Crystal record: Nb2W3 (Fmmm)

The starting structure is that of W (Im-3m), with 2/5 of the W replaced by Nb in one ordered arrangement.

How was it computed?
PBEsol: plane-wave DFT (Quantum ESPRESSO), gave the structure
MACE-MPA-0: machine-learned potential, relaxed for itself

Computing times, on virtual CPUs of a shared server
Method | k-points | One run
PBEsol (Quantum ESPRESSO) | 13×13×13 | 2.3 min on 16 CPUs
MACE-MPA-0 | n/a | under 1 s on 1 CPU
One run is the wall time to compute the 5-atom cell from scratch, at fixed geometry with those k-points, plus any analysis of its bands, orbitals and charges, which differs between methods.

The density of states is a broadened average over interpolated bands, and can be 20% or more from the value at the Fermi level itself.

Where are the atoms?
{"space_group": "Fmmm (No. 69)", "abc_angstrom": [3.188, 4.499, 22.669], "angles": [90, 90, 90], "sites": [["Nb", "8i", 0, 0, 0.1008], ["W", "8i", 0, 0, 0.2981], ["W", "4b", 0, 0, 0.5]]}

What does the calculation predict?
Formation energy (eV/atom): PBEsol gives −0.057, MACE-MPA-0 gives −0.054
Volume per atom (Å³): PBEsol gives 16.26, MACE-MPA-0 gives 16.84
Bulk modulus (GPa): MACE-MPA-0 gives 294
Density of states at E_F (states/eV per atom): PBEsol gives 0.50

It has no band gap in PBEsol, and the states at the Fermi level are mainly W d and Nb d.

What is known of its stability?
At 0 K, MACE-MPA-0 finds no imaginary vibration in a supercell of 80 atoms.